Tetragonal Hf4TiSnSi2O16 from first principles

This crystal was derived from Hf2SnSiO8 (I-4m2; itself made from HfSiO4 by substitution) by replacing 50% of the Sn by Ti in an ordered pattern.

VASP relaxed the cell in LDA, with PBE PAW potentials (O, Si, Ti_sv, Sn_d, Hf_pv), a 520 eV cutoff, Gaussian smearing of 0.02 eV. That geometry also served for r2SCAN (VASP). A copy was also relaxed with the machine-learned potential MACE-MPA-0.

Computing times, on virtual CPUs of a shared server
Method | k-points | One run
LDA (VASP) | 3×3×3 | 4.1 min on 1 CPU
r2SCAN (VASP) | 3×3×3 | 2.4 min on 4 CPUs
MACE-MPA-0 | n/a | under 1 s on 1 CPU
One run is the wall time to compute the 24-atom cell from scratch, at fixed geometry with those k-points, plus any analysis of its bands, orbitals and charges, which differs between methods.

Property | Method and value
Band gap (eV) | LDA gives 3.76, r2SCAN gives 4.49
Formation energy (eV/atom) | LDA gives −3.382, MACE-MPA-0 gives −3.135
Volume per atom (Å³) | LDA gives 11.35, MACE-MPA-0 gives 12.00
Mean static permittivity | LDA gives 21.2
Bulk modulus (GPa) | LDA gives 230, MACE-MPA-0 gives 202
Harmonic-mean electron mass (m_e) | LDA gives 0.713, r2SCAN gives 0.758

In LDA the gap is direct in this ordered cell; the valence edge is mainly O p.

At 0 K, LDA finds no imaginary vibration at the zone centre. Its LDA energy of mixing from Hf2SnSiO8 and Hf2TiSiO8 in the I-4m2 structure is +3 meV/atom.

data_Hf4TiSnSi2O16
_symmetry_space_group_name_H-M 'P-4m2'
_symmetry_Int_Tables_number 115
_cell_length_a 6.616
_cell_length_b 6.616
_cell_length_c 6.222
_cell_angle_alpha 90
_cell_angle_beta 90
_cell_angle_gamma 90
loop_
_atom_site_label
_atom_site_fract_x
_atom_site_fract_y
_atom_site_fract_z
O1 0.5 0.3035 0.2219
O2 0.1915 0 0.2984
O3 0 0.3158 0.0676
O4 0.1827 0.5 0.4217
Si1 0 0.5 0.2436
Ti1 0 0 0.5
Sn1 0.5 0.5 0
Hf1 0 0 0
Hf2 0.5 0.5 0.5
Hf3 0.5 0 0.2649